Relaxed structures from a DFT study of interstitial As in ZrO2 (P21/c)

They can include metastable forms and reference structures, such as a clean host or a free molecule. Learned potentials proposed many of the starting structures, and made any amorphous part.

A periodic cell (AsO48Zr24, charge -3), relaxed in HSE06:
73
Lattice="6.0144 -5.2253 -5.2696 6.0144 5.2253 -5.2696 3.4302 0 10.5104" pbc="T T T"
O 8.564 0.956 -7.184
Zr 10.31 -0.166 -6.812
Zr 7.405 -2.863 -6.408
O 9.215 -1.939 -6.282
Zr 7.318 2.393 -6.325
O 11.276 1.358 -5.576
O 11.58 -1.331 -5.215
O 6.187 4.047 -5.216
O 6.265 -1.309 -5.14
O 8.161 -3.596 -4.599
As 9.221 0.191 -4.443
O 7.662 2.186 -4.294
Zr 9.794 -2.367 -4.197
Zr 9.786 2.793 -4.191
Zr 12.081 0.246 -3.831
Zr 6.832 0.172 -3.681
O 5.423 -3.883 -2.861
O 8.257 -1.689 -2.861
O 5.277 1.372 -2.703
O 10.677 1.479 -2.672
O 5.864 3.898 -2.559
O 5.718 -1.316 -2.493
O 11.039 -1.344 -2.517
O 7.745 -4.347 -1.875
O 7.658 0.844 -1.851
O 12.9 0.905 -1.876
O 2.486 0.761 -1.831
Zr 9.386 -0.258 -1.67
Zr 14.555 -0.208 -1.592
Zr 4.234 -0.233 -1.482
Zr 6.752 -2.711 -1.208
Zr 6.479 2.401 -1.128
O 8.271 3.443 -0.867
O 3.066 -1.799 -0.814
O 8.185 -1.46 -0.491
O 4.944 1.248 -0.108
O 10.094 1.245 -0.125
O 5.375 -1.255 0.136
O 10.613 -1.302 0.108
O 7.405 -3.522 0.768
O 7.283 1.686 0.779
O 12.432 1.71 0.756
Zr 9.015 -2.353 1.14
Zr 8.974 2.8 1.07
Zr 0.935 0.211 1.48
Zr 6.054 0.204 1.528
Zr 11.227 0.227 1.489
O 2.707 -0.81 1.803
O 12.973 -0.846 1.763
O 7.798 4.33 1.772
O 7.75 -0.937 1.946
O 9.699 -3.891 2.487
O 9.624 1.316 2.495
O 4.535 1.362 2.503
O 10.146 -1.329 2.745
O 10.111 3.844 2.723
O 4.99 -1.292 2.776
O 6.834 0.889 3.444
Zr 3.422 -0.222 3.711
Zr 8.542 -0.233 3.737
Zr 5.648 2.404 4.146
Zr 5.652 -2.823 4.161
O 7.375 3.477 4.422
O 7.36 -1.718 4.478
O 9.219 -3.926 5.07
O 9.136 1.23 5.127
O 4.093 1.267 5.118
O 4.54 -1.283 5.382
O 6.402 1.745 6.091
Zr 8.127 -2.417 6.339
Zr 8.145 2.853 6.355
Zr 5.229 0.2 6.761
O 6.919 -0.902 7.058

A periodic cell (AsO48Zr24, net moment 1 μB), relaxed in HSE06:
73
Lattice="6.0144 -5.2253 -5.2696 6.0144 5.2253 -5.2696 3.4302 0 10.5104" pbc="T T T"
O 8.506 0.87 -7.123
Zr 10.209 -0.202 -6.747
Zr 7.329 -2.802 -6.38
Zr 7.306 2.338 -6.378
O 9.034 -1.662 -6.01
O 10.943 1.287 -5.37
O 6.257 -1.29 -5.177
O 11.417 -1.219 -5.129
O 6.095 3.845 -5.081
O 8.164 1.66 -4.538
O 8.125 -3.416 -4.423
Zr 9.892 -2.341 -4.17
Zr 9.87 2.8 -4.167
Zr 6.99 0.199 -3.8
Zr 12.112 0.226 -3.729
O 8.694 -0.871 -3.425
O 8.433 3.982 -3.152
O 5.464 1.341 -2.832
O 10.541 1.35 -2.761
O 5.282 -3.867 -2.709
O 5.907 -1.364 -2.572
O 10.988 -1.339 -2.526
O 5.72 3.884 -2.448
O 2.745 1.235 -2.118
O 7.674 -4.348 -1.861
O 7.738 0.913 -1.861
O 12.855 0.904 -1.829
Zr 4.438 -0.108 -1.679
Zr 9.416 -0.222 -1.529
Zr 14.547 -0.236 -1.493
Zr 6.497 -2.831 -1.109
Zr 6.604 2.439 -1.124
O 3.064 -1.815 -0.856
O 8.225 -1.732 -0.82
O 8.195 3.612 -0.641
O 5.088 1.378 -0.199
O 10.09 1.278 -0.143
As 2.586 -0.011 -0.002
O 5.437 -1.273 0.06
O 10.539 -1.28 0.106
O 7.273 -3.514 0.782
O 7.332 1.716 0.785
O 12.405 1.729 0.783
Zr 8.977 -2.4 1.078
Zr 8.995 2.858 1.135
Zr 6.081 0.233 1.456
Zr 11.213 0.22 1.492
Zr 0.74 0.106 1.664
O 7.774 -0.907 1.792
O 12.891 -0.915 1.824
O 7.792 4.331 1.895
O 4.476 1.329 2.45
O 9.673 -3.9 2.522
O 9.641 1.336 2.49
O 10.089 -1.352 2.725
O 4.941 -1.327 2.71
O 10.138 3.893 2.783
O 6.822 0.891 3.338
Zr 3.389 -0.248 3.733
Zr 8.516 -0.229 3.692
Zr 5.618 2.365 4.099
Zr 5.637 -2.828 4.155
O 7.282 3.507 4.447
O 7.342 -1.715 4.45
O 9.213 1.216 5.091
O 4.043 1.267 5.131
O 9.181 -3.956 5.17
O 4.556 -1.271 5.371
O 6.418 1.613 5.877
Zr 8.118 -2.397 6.342
Zr 8.01 2.786 6.355
Zr 5.211 0.245 6.769
O 6.942 -0.879 7.091

A periodic cell (AsO48Zr24, charge +5), relaxed in DD-RSH-CAM:
73
Lattice="6.0144 -5.2253 -5.2696 6.0144 5.2253 -5.2696 3.4302 0 10.5104" pbc="T T T"
O 8.464 0.867 -7.092
Zr 10.145 -0.257 -6.846
Zr 7.313 2.411 -6.404
O 9.07 -1.791 -6.022
O 6.22 -1.218 -5.176
O 11.49 -1.229 -5.225
O 10.724 1.189 -5.235
O 6.165 3.956 -5.161
O 8.028 1.758 -4.453
Zr 10.146 -2.391 -4.33
O 8.005 -3.271 -4.186
Zr 9.659 2.897 -4.072
Zr 6.821 0.332 -3.825
Zr 12.084 0.202 -3.641
O 8.632 -1.033 -3.418
O 5.346 1.266 -2.76
O 5.226 -3.973 -2.665
As 7.829 -2.387 -2.694
O 10.484 1.391 -2.7
O 6.232 -1.685 -2.648
O 10.969 -1.277 -2.554
O 5.767 3.851 -2.561
O 7.641 -3.975 -1.933
O 7.724 0.884 -1.917
O 12.846 0.944 -1.848
O 2.44 0.898 -1.7
Zr 14.528 -0.217 -1.544
Zr 4.062 -0.128 -1.473
Zr 9.495 -0.047 -1.503
Zr 6.585 2.388 -1.163
O 8.236 -1.794 -1.09
Zr 6.077 -2.928 -0.787
O 8.209 3.588 -0.827
O 3.018 -1.728 -0.739
O 4.957 1.29 -0.145
O 10.083 1.333 -0.113
O 5.3 -1.278 0.12
O 10.419 -1.238 0.095
O 7.199 -3.516 0.746
O 7.25 1.745 0.737
O 12.387 1.726 0.768
Zr 8.982 -2.437 1.099
Zr 8.95 2.865 1.101
Zr 0.712 0.094 1.538
Zr 6.101 0.23 1.529
Zr 11.168 0.236 1.517
O 7.747 -0.919 1.75
O 12.839 -0.936 1.838
O 2.512 -0.779 1.879
O 7.764 4.338 1.872
O 9.658 -3.857 2.478
O 4.47 1.42 2.485
O 9.61 1.362 2.481
O 10.045 -1.338 2.725
O 10.098 3.906 2.737
O 4.874 -1.281 2.758
O 6.787 0.905 3.376
Zr 3.424 -0.18 3.748
Zr 8.501 -0.179 3.693
Zr 10.701 -2.711 4.127
Zr 5.612 2.417 4.148
Zr 5.629 -2.773 4.161
O 7.331 -1.692 4.473
O 7.279 3.532 4.481
O 4.026 1.294 5.129
O 9.168 1.302 5.101
O 9.265 -3.933 5.165
O 4.521 -1.222 5.387
O 6.345 1.685 6.04
Zr 8.04 -2.447 6.292
Zr 8.015 2.809 6.324
Zr 5.18 0.205 6.791
O 7.044 -0.883 7.19

A periodic cell (AsO48Zr24, charge +4, net moment 1 μB), relaxed in DD-RSH-CAM:
73
Lattice="6.0144 -5.2253 -5.2696 6.0144 5.2253 -5.2696 3.4302 0 10.5104" pbc="T T T"
O 8.462 0.866 -7.081
Zr 10.149 -0.253 -6.826
Zr 7.309 2.411 -6.394
O 9.068 -1.802 -6.048
O 10.746 1.212 -5.257
O 6.204 -1.218 -5.19
O 11.454 -1.233 -5.195
O 6.164 3.965 -5.155
O 8.02 1.781 -4.45
O 7.961 -3.314 -4.295
Zr 10.075 -2.408 -4.29
Zr 9.675 2.888 -4.092
Zr 6.841 0.315 -3.81
Zr 12.059 0.201 -3.659
O 8.614 -0.86 -3.489
O 5.215 -3.966 -2.675
As 7.999 -2.407 -2.679
O 6.339 -1.731 -2.677
O 5.339 1.269 -2.744
O 10.479 1.381 -2.708
O 10.94 -1.3 -2.539
O 5.767 3.86 -2.546
O 7.641 -4.038 -1.922
O 7.708 0.92 -1.888
O 12.829 0.931 -1.849
O 2.431 0.889 -1.725
Zr 14.514 -0.22 -1.547
Zr 4.062 -0.116 -1.466
Zr 9.467 -0.039 -1.506
Zr 6.553 2.401 -1.144
O 8.17 -1.74 -0.986
Zr 6.132 -2.911 -0.83
O 8.197 3.592 -0.81
O 3.007 -1.715 -0.745
O 4.941 1.298 -0.134
O 10.078 1.337 -0.116
O 5.304 -1.271 0.099
O 10.43 -1.231 0.096
O 7.253 1.736 0.746
O 7.2 -3.527 0.751
O 12.385 1.733 0.777
Zr 8.976 -2.418 1.09
Zr 8.944 2.865 1.102
Zr 0.726 0.127 1.536
Zr 6.1 0.229 1.528
Zr 11.175 0.235 1.519
O 7.744 -0.932 1.784
O 12.849 -0.927 1.837
O 2.52 -0.791 1.874
O 7.744 4.327 1.873
O 9.652 -3.863 2.467
O 4.529 1.35 2.476
O 9.614 1.363 2.481
O 10.053 -1.336 2.719
O 10.09 3.906 2.737
O 4.877 -1.309 2.755
O 6.811 0.91 3.385
Zr 3.418 -0.194 3.739
Zr 8.508 -0.187 3.7
Zr 10.7 -2.726 4.132
Zr 5.615 2.408 4.141
Zr 5.632 -2.78 4.163
O 7.322 -1.693 4.479
O 7.281 3.526 4.486
O 9.218 -3.939 5.145
O 4.027 1.299 5.111
O 9.171 1.303 5.109
O 4.518 -1.222 5.39
O 6.346 1.686 6.046
Zr 8.063 -2.451 6.298
Zr 8.026 2.813 6.336
Zr 5.179 0.209 6.789
O 7.068 -0.885 7.196

A periodic cell (AsO48Zr24, charge +3), relaxed in DD-RSH-CAM:
73
Lattice="6.0144 -5.2253 -5.2696 6.0144 5.2253 -5.2696 3.4302 0 10.5104" pbc="T T T"
O 8.565 0.892 -7.156
Zr 10.269 -0.243 -6.839
Zr 7.441 2.417 -6.377
Zr 7.447 -2.837 -6.347
O 9.103 -1.727 -6.078
O 10.936 1.244 -5.447
O 11.429 -1.287 -5.219
O 6.208 -1.227 -5.107
O 6.274 3.96 -5.149
O 8.14 -3.495 -4.472
O 8.17 1.732 -4.5
Zr 9.868 -2.409 -4.209
Zr 9.867 2.835 -4.223
Zr 12.07 0.134 -3.823
Zr 6.955 0.228 -3.779
O 8.702 -0.838 -3.521
O 5.363 -3.881 -2.791
O 5.396 1.338 -2.8
O 10.566 1.326 -2.77
O 11.027 -1.336 -2.616
O 5.803 3.884 -2.554
O 5.836 -1.369 -2.527
O 12.959 1.033 -1.959
O 2.6 0.91 -1.893
O 7.699 0.861 -1.866
O 7.667 -4.372 -1.842
Zr 9.444 -0.1 -1.722
Zr 4.306 -0.208 -1.568
Zr 6.42 -2.87 -1.172
Zr 6.511 2.403 -1.15
O 8.355 -1.857 -1.055
Zr 11.53 2.427 -1.046
O 3.107 -1.703 -0.818
O 8.257 3.476 -0.846
O 4.961 1.269 -0.193
O 10.606 -1.262 -0.071
O 10.078 1.259 -0.145
O 5.427 -1.283 0.066
As 9.32 -2.405 0.257
O 12.408 1.722 0.728
O 7.144 -3.456 0.795
O 7.252 1.764 0.759
Zr 8.95 2.845 1.068
Zr 6.079 0.227 1.448
Zr 0.926 0.216 1.512
Zr 11.243 0.236 1.531
O 2.646 -0.891 1.797
O 12.891 -0.929 1.803
O 7.759 -0.826 1.807
O 7.794 4.335 1.827
Zr 8.096 -2.697 2.437
O 4.559 1.336 2.422
O 9.674 1.337 2.481
O 9.683 -3.995 2.56
O 4.97 -1.379 2.707
O 10.143 3.854 2.728
O 10.012 -1.382 2.864
O 6.889 0.893 3.36
Zr 3.371 -0.249 3.622
Zr 8.66 4.924 3.742
Zr 8.639 -0.06 3.75
Zr 5.809 2.391 3.986
O 7.428 -1.796 4.264
O 7.397 3.519 4.437
O 4.104 1.36 4.946
O 9.244 -3.945 5.109
O 9.283 1.337 5.12
O 4.537 -1.218 5.341
O 6.402 1.709 5.95
Zr 8.153 -2.412 6.324
Zr 8.12 2.825 6.349
Zr 5.296 0.219 6.784
O 6.949 -0.904 7.022

A periodic cell (AsO48Zr24, charge +2, net moment 1 μB), relaxed in DD-RSH-CAM:
73
Lattice="6.0144 -5.2253 -5.2696 6.0144 5.2253 -5.2696 3.4302 0 10.5104" pbc="T T T"
O 8.505 0.904 -7.104
Zr 10.198 -0.203 -6.812
Zr 7.308 -2.776 -6.382
Zr 7.313 2.402 -6.378
O 9.088 -1.735 -6.029
O 10.83 1.259 -5.345
O 11.483 -1.214 -5.202
O 6.225 -1.271 -5.084
O 6.17 3.932 -5.139
O 8.051 1.721 -4.474
O 8.16 -3.48 -4.392
Zr 10.114 -2.409 -4.299
Zr 9.739 2.838 -4.126
Zr 6.801 0.302 -3.757
Zr 12.087 0.264 -3.721
O 8.586 -0.919 -3.472
As 7.97 -2.557 -2.792
O 5.325 1.397 -2.776
O 5.299 -3.88 -2.713
O 10.478 1.343 -2.74
O 10.949 -1.313 -2.557
O 5.619 -1.241 -2.46
O 5.777 3.908 -2.529
O 7.692 0.9 -1.891
O 12.829 0.939 -1.86
O 7.684 -4.364 -1.834
O 2.464 0.955 -1.826
Zr 4.124 -0.185 -1.516
Zr 14.522 -0.198 -1.541
Zr 9.444 -0.123 -1.509
Zr 6.546 2.395 -1.153
Zr 6.24 -2.763 -0.985
O 2.995 -1.707 -0.762
O 8.161 -1.668 -0.829
O 8.22 3.494 -0.809
O 4.957 1.288 -0.166
O 10.078 1.3 -0.125
O 10.482 -1.245 0.103
O 5.295 -1.265 0.166
O 7.194 -3.455 0.763
O 7.234 1.732 0.764
O 12.394 1.723 0.78
Zr 8.948 -2.39 1.079
Zr 8.936 2.854 1.111
Zr 0.787 0.089 1.55
Zr 6.092 0.205 1.532
Zr 11.183 0.241 1.518
O 2.552 -0.895 1.849
O 7.764 -0.909 1.841
O 12.877 -0.893 1.838
O 7.753 4.36 1.837
O 9.599 -3.848 2.483
O 4.562 1.331 2.468
O 9.629 1.357 2.487
O 4.911 -1.347 2.768
O 10.081 -1.33 2.763
O 10.052 3.907 2.762
O 6.831 0.905 3.402
Zr 3.394 -0.237 3.745
Zr 8.509 -0.208 3.73
Zr 5.617 2.398 4.135
Zr 5.63 -2.8 4.174
O 7.331 -1.694 4.499
O 7.289 3.537 4.457
O 4.025 1.297 5.102
O 9.173 1.273 5.114
O 9.271 -3.954 5.154
O 4.483 -1.247 5.4
O 6.339 1.722 6.019
Zr 8.015 2.838 6.336
Zr 8.038 -2.36 6.391
Zr 5.137 0.24 6.779
O 6.807 -0.88 7.112

A periodic cell (AsO48Zr24, charge +1), relaxed in DD-RSH-CAM:
73
Lattice="6.0144 -5.2253 -5.2696 6.0144 5.2253 -5.2696 3.4302 0 10.5104" pbc="T T T"
O 8.507 0.863 -7.107
Zr 10.209 -0.217 -6.765
Zr 7.287 -2.746 -6.369
Zr 7.315 2.348 -6.382
O 9.047 -1.711 -6.045
O 10.954 1.282 -5.383
O 6.246 -1.283 -5.166
O 11.403 -1.231 -5.138
O 6.079 3.874 -5.099
O 8.151 1.711 -4.501
O 8.136 -3.433 -4.425
Zr 9.888 -2.348 -4.166
Zr 9.912 2.745 -4.183
Zr 6.989 0.215 -3.783
Zr 6.697 -5.066 -3.653
Zr 12.123 0.213 -3.74
O 8.692 -0.867 -3.442
O 5.424 1.336 -2.805
O 10.552 1.329 -2.777
O 5.269 -3.856 -2.72
O 5.914 -1.371 -2.559
O 10.972 -1.35 -2.514
O 5.759 3.885 -2.473
O 7.655 -4.366 -1.874
O 7.72 0.903 -1.875
O 12.863 0.909 -1.857
O 2.592 0.95 -1.835
Zr 4.481 -0.163 -1.623
Zr 9.41 -0.223 -1.534
Zr 14.532 -0.237 -1.518
Zr 6.526 -2.848 -1.115
Zr 6.582 2.422 -1.121
O 3.056 -1.802 -0.856
O 8.226 -1.73 -0.812
O 8.245 3.55 -0.784
O 10.107 1.274 -0.159
O 5.105 1.351 -0.179
As 2.588 0.004 -0.002
O 5.431 -1.284 0.081
O 10.522 -1.275 0.12
O 7.279 -3.526 0.764
O 7.339 1.717 0.768
O 12.404 1.728 0.772
Zr 8.972 -2.396 1.082
Zr 8.997 2.842 1.098
Zr 6.097 0.235 1.48
Zr 11.22 0.223 1.495
O 2.579 -0.945 1.822
O 7.767 -0.909 1.818
O 12.908 -0.906 1.837
O 7.797 4.32 1.86
O 4.498 1.329 2.449
O 9.693 -3.877 2.505
O 9.658 1.35 2.474
O 4.921 -1.349 2.726
O 10.077 -1.331 2.738
O 10.118 3.896 2.783
O 6.819 0.905 3.37
Zr 3.4 -0.2 3.72
Zr 8.507 -0.213 3.701
Zr 5.642 -2.83 4.148
Zr 5.618 2.382 4.133
O 7.335 -1.699 4.467
O 7.276 3.508 4.463
O 9.186 -3.942 5.15
O 9.227 1.23 5.099
O 4.054 1.262 5.11
O 4.545 -1.262 5.391
O 6.37 1.672 6.013
Zr 8.088 -2.379 6.345
Zr 8.033 2.8 6.352
Zr 5.199 0.199 6.781
O 6.958 -0.861 7.106

A periodic cell (AsO48Zr24, net moment 1 μB), relaxed in DD-RSH-CAM:
73
Lattice="6.0144 -5.2253 -5.2696 6.0144 5.2253 -5.2696 3.4302 0 10.5104" pbc="T T T"
O 8.526 0.894 -7.149
Zr 10.207 -0.201 -6.744
Zr 7.334 -2.798 -6.385
Zr 7.315 2.333 -6.379
O 9.017 -1.627 -5.987
O 10.96 1.292 -5.38
O 6.24 -1.296 -5.167
O 11.394 -1.219 -5.113
O 6.071 3.845 -5.065
O 8.13 -3.423 -4.46
O 8.18 1.63 -4.55
Zr 9.879 -2.339 -4.169
Zr 9.867 2.793 -4.163
Zr 6.993 0.196 -3.801
Zr 12.121 0.226 -3.73
O 8.67 -0.904 -3.392
O 8.454 4.001 -3.165
O 5.474 1.338 -2.839
O 10.559 1.344 -2.777
O 5.291 -3.864 -2.714
O 5.895 -1.365 -2.561
O 10.965 -1.337 -2.513
O 5.723 3.888 -2.435
O 2.773 1.285 -2.159
O 7.689 -4.329 -1.883
O 7.757 0.94 -1.893
O 12.881 0.939 -1.863
Zr 4.439 -0.104 -1.683
Zr 9.409 -0.224 -1.525
Zr 14.545 -0.237 -1.487
Zr 6.5 -2.833 -1.11
Zr 6.61 2.428 -1.122
O 3.044 -1.811 -0.822
O 8.202 -1.7 -0.785
O 8.176 3.631 -0.633
O 10.113 1.278 -0.159
O 5.104 1.371 -0.205
As 2.549 0 -0.042
O 5.415 -1.276 0.078
O 10.518 -1.28 0.122
O 7.297 -3.551 0.747
O 7.363 1.679 0.741
O 12.424 1.703 0.755
Zr 8.971 -2.399 1.082
Zr 8.992 2.86 1.136
Zr 6.09 0.234 1.453
Zr 11.221 0.222 1.49
Zr 0.738 0.109 1.671
O 7.747 -0.944 1.827
O 12.875 -0.944 1.86
O 7.766 4.29 1.926
O 4.497 1.327 2.434
O 9.696 -3.905 2.508
O 9.663 1.334 2.472
O 4.927 -1.327 2.73
O 10.068 -1.348 2.738
O 10.113 3.889 2.798
O 6.852 0.936 3.297
Zr 3.386 -0.246 3.738
Zr 8.509 -0.231 3.695
Zr 5.627 2.365 4.091
Zr 5.645 -2.828 4.151
O 7.315 -1.673 4.49
O 7.249 3.548 4.491
O 9.236 1.211 5.077
O 4.07 1.276 5.114
O 9.178 -3.946 5.161
O 4.532 -1.27 5.39
O 6.452 1.575 5.836
Zr 8.115 -2.395 6.345
Zr 7.997 2.788 6.36
Zr 5.224 0.253 6.764
O 6.923 -0.895 7.124

A periodic cell (AsO48Zr24, charge -1), relaxed in DD-RSH-CAM:
73
Lattice="6.0144 -5.2253 -5.2696 6.0144 5.2253 -5.2696 3.4302 0 10.5104" pbc="T T T"
O 8.309 0.484 -7.002
Zr 10.228 -0.313 -6.743
Zr 7.344 -2.849 -6.388
O 9.123 -1.836 -6.057
O 11.099 1.05 -5.306
O 6.266 -1.279 -5.186
O 11.408 -1.376 -5.106
O 6.198 3.945 -5.117
O 8.138 -3.551 -4.503
O 8.116 1.794 -4.511
Zr 9.836 -2.421 -4.16
Zr 9.831 2.857 -4.181
Zr 6.965 0.216 -3.777
Zr 12.099 0.185 -3.723
O 8.696 -0.862 -3.479
O 5.365 -3.896 -2.77
O 5.426 1.414 -2.773
O 10.529 1.371 -2.759
O 5.994 -1.223 -2.578
O 10.964 -1.331 -2.499
O 5.801 3.903 -2.466
O 2.591 1.02 -1.964
O 7.704 -4.279 -1.87
O 7.737 0.943 -1.886
O 12.852 0.899 -1.852
As 3.647 -2.557 -1.653
Zr 14.559 -0.198 -1.555
Zr 4.338 -0.057 -1.644
Zr 9.397 -0.203 -1.539
Zr 6.443 -2.806 -1.08
Zr 6.541 2.417 -1.095
O 8.195 -1.686 -0.805
O 8.207 3.555 -0.75
O 2.842 -1.204 -0.628
O 4.995 1.26 -0.146
O 10.08 1.286 -0.142
O 10.527 -1.251 0.107
O 5.42 -1.265 0.168
O 7.284 -3.501 0.791
O 7.302 1.707 0.777
O 12.404 1.708 0.77
Zr 8.957 -2.394 1.066
Zr 8.997 2.843 1.099
Zr 6.091 0.222 1.523
Zr 11.223 0.187 1.544
Zr 0.924 0.232 1.554
O 7.776 -0.888 1.832
O 12.961 -0.88 1.808
O 7.794 4.317 1.844
O 2.588 -0.939 1.932
O 9.65 -3.907 2.48
O 4.518 1.344 2.485
O 9.636 1.359 2.497
O 10.046 -1.411 2.701
O 10.111 3.899 2.742
O 4.947 -1.319 2.768
O 6.835 0.895 3.421
Zr 3.382 -0.21 3.733
Zr 8.543 -0.248 3.714
Zr 5.624 -2.839 4.148
Zr 5.652 2.413 4.136
Zr 10.655 2.4 4.166
O 7.35 -1.743 4.433
O 7.362 3.514 4.433
O 9.245 -3.959 5.114
O 9.182 1.24 5.135
O 4.085 1.283 5.114
O 4.534 -1.262 5.386
O 6.352 1.832 6.012
Zr 8.081 -2.328 6.342
Zr 8.091 2.852 6.35
Zr 5.228 0.272 6.736
O 7.057 -0.6 6.858

A periodic cell (AsO48Zr24, charge -2, net moment 1 μB), relaxed in DD-RSH-CAM:
73
Lattice="6.0144 -5.2253 -5.2696 6.0144 5.2253 -5.2696 3.4302 0 10.5104" pbc="T T T"
O 8.595 0.994 -7.205
Zr 10.286 -0.182 -6.806
Zr 7.401 -2.869 -6.405
Zr 7.355 2.405 -6.348
O 9.191 -1.922 -6.23
O 11.211 1.357 -5.535
O 11.537 -1.319 -5.197
O 6.207 3.994 -5.177
O 6.212 -1.327 -5.123
O 8.181 -3.645 -4.617
As 9.099 0.147 -4.449
O 7.902 2.091 -4.361
Zr 9.821 -2.436 -4.19
Zr 12.095 0.24 -3.811
Zr 6.752 0.138 -3.657
O 8.302 -1.68 -2.934
O 5.436 -3.882 -2.849
O 5.28 1.394 -2.718
O 10.681 1.501 -2.726
O 5.714 -1.327 -2.469
O 11.006 -1.324 -2.52
O 5.852 3.901 -2.547
O 7.748 -4.329 -1.889
O 2.51 0.814 -1.878
O 7.635 0.843 -1.86
O 12.907 0.919 -1.903
Zr 9.348 -0.262 -1.672
Zr 14.555 -0.216 -1.586
Zr 4.225 -0.212 -1.492
Zr 6.698 -2.765 -1.183
Zr 6.487 2.412 -1.124
O 3.073 -1.728 -0.798
O 8.253 3.475 -0.841
O 8.169 -1.514 -0.534
O 10.101 1.248 -0.152
O 4.965 1.258 -0.115
O 10.582 -1.308 0.124
O 5.375 -1.23 0.158
O 7.395 -3.545 0.744
O 12.439 1.674 0.721
O 7.297 1.69 0.759
Zr 9.005 -2.359 1.137
Zr 3.837 -2.338 1.103
Zr 8.979 2.807 1.07
Zr 0.933 0.208 1.486
Zr 6.096 0.226 1.534
Zr 11.213 0.225 1.482
O 12.945 -0.869 1.805
O 2.706 -0.821 1.834
O 7.79 4.312 1.799
O 7.759 -0.938 1.946
O 9.703 -3.89 2.476
O 9.655 1.323 2.484
O 4.559 1.361 2.497
O 10.104 3.857 2.738
O 4.983 -1.274 2.782
O 10.129 -1.324 2.765
O 6.871 0.932 3.418
Zr 3.417 -0.218 3.729
Zr 8.542 -0.23 3.75
Zr 5.652 -2.833 4.147
Zr 5.651 2.416 4.146
O 7.333 -1.698 4.489
O 7.354 3.521 4.459
O 9.234 -3.955 5.073
O 9.211 1.242 5.136
O 4.107 1.269 5.106
O 4.526 -1.283 5.39
O 6.417 1.72 6.044
Zr 8.095 -2.427 6.34
Zr 8.114 2.864 6.358
Zr 5.232 0.209 6.754
O 6.909 -0.918 7.076

A periodic cell (AsO48Zr24, charge -3), relaxed in DD-RSH-CAM:
73
Lattice="6.0144 -5.2253 -5.2696 6.0144 5.2253 -5.2696 3.4302 0 10.5104" pbc="T T T"
O 8.574 0.978 -7.205
Zr 10.302 -0.167 -6.811
Zr 7.415 -2.868 -6.413
O 9.207 -1.928 -6.256
Zr 7.323 2.395 -6.328
O 11.301 1.338 -5.594
O 11.57 -1.343 -5.201
O 6.165 4.048 -5.204
O 6.246 -1.304 -5.126
O 8.166 -3.612 -4.608
As 9.224 0.204 -4.44
O 7.664 2.179 -4.32
Zr 9.787 -2.37 -4.193
Zr 9.775 2.805 -4.185
Zr 12.092 0.249 -3.834
Zr 6.823 0.18 -3.681
O 5.437 -3.883 -2.881
O 8.266 -1.701 -2.846
O 5.287 1.374 -2.716
O 10.708 1.492 -2.689
O 5.719 -1.315 -2.48
O 11.02 -1.34 -2.501
O 5.847 3.904 -2.549
O 7.755 -4.332 -1.898
O 2.507 0.784 -1.853
O 7.663 0.852 -1.865
O 12.926 0.938 -1.908
Zr 9.373 -0.267 -1.663
Zr 14.548 -0.209 -1.592
Zr 4.235 -0.237 -1.481
Zr 6.761 -2.722 -1.213
Zr 6.479 2.401 -1.127
O 3.055 -1.774 -0.794
O 8.258 3.463 -0.842
O 8.17 -1.457 -0.479
O 4.958 1.247 -0.12
O 10.111 1.246 -0.141
O 10.592 -1.312 0.128
O 5.351 -1.255 0.155
O 7.428 -3.542 0.738
O 12.456 1.678 0.726
O 7.295 1.666 0.756
Zr 9.01 -2.354 1.15
Zr 8.966 2.799 1.07
Zr 0.937 0.208 1.479
Zr 6.057 0.21 1.526
Zr 11.229 0.229 1.484
O 12.953 -0.87 1.791
O 2.689 -0.835 1.832
O 7.785 4.308 1.793
O 7.735 -0.96 1.965
O 9.72 -3.895 2.474
O 9.641 1.312 2.479
O 4.547 1.362 2.49
O 10.092 3.846 2.737
O 4.977 -1.278 2.795
O 10.128 -1.328 2.762
O 6.855 0.919 3.413
Zr 3.416 -0.226 3.716
Zr 8.534 -0.232 3.739
Zr 5.651 2.404 4.143
Zr 5.658 -2.826 4.157
O 7.34 -1.687 4.506
O 7.352 3.509 4.451
O 9.237 -3.922 5.052
O 9.148 1.233 5.112
O 4.112 1.261 5.103
O 4.526 -1.288 5.4
O 6.419 1.718 6.062
Zr 8.124 -2.413 6.338
Zr 8.137 2.858 6.356
Zr 5.239 0.2 6.76
O 6.903 -0.934 7.089
